Tetragonal Ba3SrAu8Al4Sn4 from first principles

Ba3SrAu8Al4Sn4 was built from BaAu2AlSn (P4/nmm) by replacing 25% of the Ba by Sr in an ordered pattern.

The geometry is from r2SCAN (VASP, 520 eV cutoff) under symmetry constraints. Values from PBEsol (VASP) and the machine-learned potential MACE-MPA-0 follow a separate relaxation.

Computing times, on virtual CPUs of a shared Intel Xeon server
Method | k-points | One run
r2SCAN (VASP) | 5×5×5 | 4.1 min on 12 CPUs
PBEsol (VASP) | 5×5×5 | 3.1 min on 8 CPUs
MACE-MPA-0 | n/a | under 1 s on 1 CPU
One run is the wall time to compute the 20-atom cell from scratch, at fixed geometry with those k-points, plus any analysis of its bands, orbitals and charges, which differs between methods.

In a related crystal, the density of states within 0.4 eV of E_F still moved on a denser k-mesh. The density of states is a broadened average over interpolated bands, and can be 20% or more from the value at the Fermi level itself.

Tetragonal, I4mm (No. 107), with a = 6.607 Å, c = 22.073 Å
Al 2a (0, 0, 0.1993), 2a (0, 0, 0.6955), 4b (0, 1/2, 0.3042)
Sn 8c (0.253, 0.253, 0.4987)
Sr 2a (0, 0, 0.8689)
Ba 2a (0, 0, 0.3705), 4b (0, 1/2, 0.1289)
Au 8c (0.254, 0.254, 0.2512), 2a (0, 0, 0.0826), 2a (0, 0, 0.5788), 4b (0, 1/2, 0.4195)

Formation energy (eV/atom): r2SCAN gives −0.662, PBEsol gives −0.643, MACE-MPA-0 gives −0.616
Volume per atom (Å³): r2SCAN gives 24.09, PBEsol gives 23.43, MACE-MPA-0 gives 24.91
Density of states within 0.4 eV of E_F (states/eV per atom): r2SCAN gives 0.42, PBEsol gives 0.46

It has no band gap in r2SCAN.

At 0 K, MACE-MPA-0 finds a vibration that is very soft or unstable.